Relaxed structures: GaAlO3

The amount of Cl in GaAlO3 was varied, by putting it in place of one O atom (next to 3 Al and 1 Ga) in cells of 30, 20 and 10 atoms. In each cell the atoms and the lattice relaxed.

Cl substituting for O (next to 3 Al and 1 Ga) in GaAlO3 (C2/m), 5.56% Cl, relaxed in PBEsol (VASP):
30
Lattice="-1.4687 2.9897 5.6737 -4.7564 1.49 -5.6003 -6.2253 -4.48 0.0684" pbc="T T T"
O -5.065 0.089 -4.005
Al -9.651 -1.503 -3.844
Cl -7.35 -1.483 -3.334
O -9.53 -2.938 -2.403
O -9.614 -0.03 -2.339
Al -7.742 -3.059 -1.56
Al -7.805 0.061 -1.627
O -5.919 2.959 -1.374
O -5.89 -3.01 -1.346
O -5.928 0.047 -1.319
Ga -4.724 1.498 -1.209
Ga -4.841 -1.475 -1.109
Ga -11.048 -0.033 -1.035
O -8.071 -1.487 -0.558
O -1.882 -0.046 -0.6
O -8.041 1.535 -0.581
O -4.491 -1.506 0.723
Ga -6.762 1.516 0.73
O -4.67 1.501 0.747
O -10.665 0.003 0.778
Ga -1.504 -0.05 1.222
Ga -7.711 -1.461 1.28
O -6.71 -3 1.592
O -6.565 -0.067 1.641
Al -4.728 -0.075 1.922
Al -4.684 3.058 1.911
O -2.906 0.018 2.495
O -9.095 -1.529 2.597
O -4.887 1.49 3.273
Al -3.035 1.502 3.855

Cl substituting for O (next to 3 Al and 1 Ga) in GaAlO3 (C2/m), 8.33% Cl, relaxed in PBEsol (VASP):
20
Lattice="0.001 -6.0246 0.083 6.2888 1.5023 -0.151 -1.5389 -3.0844 5.8262" pbc="T T T"
Ga 5.701 -4.578 0.681
O 1.787 -2.949 0.661
O 1.41 -6.003 0.84
Ga 4.708 -1.49 1.135
O 5.828 -2.926 1.499
O -0.369 -1.626 1.662
Al 1.346 -4.349 1.763
Al 1.506 -1.547 1.93
Cl 3.59 -4.636 2.234
O 3.349 -1.501 2.468
O 1.466 -3.087 3.17
O 1.337 -6.165 3.423
Al 3.213 -3.051 3.981
Al 3.152 -6.155 4.058
O 5.067 -3.065 4.244
O 5.036 -6.107 4.337
Ga -0.028 -3.065 4.536
Ga -0.139 -6.093 4.656
O 2.947 -7.63 5.145
O 2.892 -4.566 5.089

Cl substituting for O (next to 3 Al and 1 Ga) in GaAlO3 (C2/m), 16.7% Cl, spin-polarized, relaxed in PBEsol (VASP):
10
Lattice="0 2.9426 0 -4.1648 0 7.3165 8.7422 -1.4713 -1.9882" pbc="T T T"
Ga 7.12 1.471 -0.271
O 1.373 0 0.486
Cl 5.329 1.471 0.882
Al 1.271 1.471 1.654
O -0.561 1.471 1.946
O 1.735 0 2.808
O 4.455 0 3.774
Al 2.746 0 4.224
O 2.483 1.471 5.204
Ga -3.064 0 5.934
